Nb3V3Mn2 (R3m)

This crystal was built from Nb3V3Ru2 (R3m; itself made from V3Ru by substitution) by replacing Ru by Mn.

Structure relaxed by PBE in the program Quantum ESPRESSO. Relaxed separately: the machine-learned potential PET-OMat-S.

Computing times, on virtual CPUs of a shared server
Method | k-points | One run
PBE (Quantum ESPRESSO) | 10×10×10 | 4.7 min on 8 CPUs
PET-OMat-S | n/a | under 1 s on 1 CPU
One run is the wall time to compute the 8-atom cell from scratch, at fixed geometry with those k-points, plus any analysis of its bands, orbitals and charges, which differs between methods.

The density of states is a broadened average over interpolated bands, and can be 20% or more from the value at the Fermi level itself. The properties listed below are for a state with no moment on Mn. The formation energy's elemental references include antiferromagnetic fcc Mn.

Method | Formation energy (eV/atom) | Volume per atom (Å³) | Bulk modulus (GPa) | Density of states at E_F (states/eV per atom)
PBE | −0.052 | 14.40 | n/a | 1.08
PET-OMat-S | −0.048 | 14.51 | 193 | n/a

It has no band gap in PBE, and the states at the Fermi level are mainly V d and Mn d.

At 0 K, PET-OMat-S finds no imaginary vibration in a supercell of 32 atoms.

The crystal is trigonal (R3m). Its primitive cell in extended XYZ format, in Å:
8
Lattice="-2.1656 3.7509 0 2.1656 3.7509 0 -2.1656 -1.2503 -7.0932" pbc="T T T"
V 0 5.001 -0.893
V 0 2.501 -1.735
V -2.166 3.751 -5.362
Nb -2.166 3.751 -2.613
Nb 0 2.501 -4.429
Nb -2.166 1.25 -6.252
Mn -2.166 3.751 -0.036
Mn 0 5.001 -3.506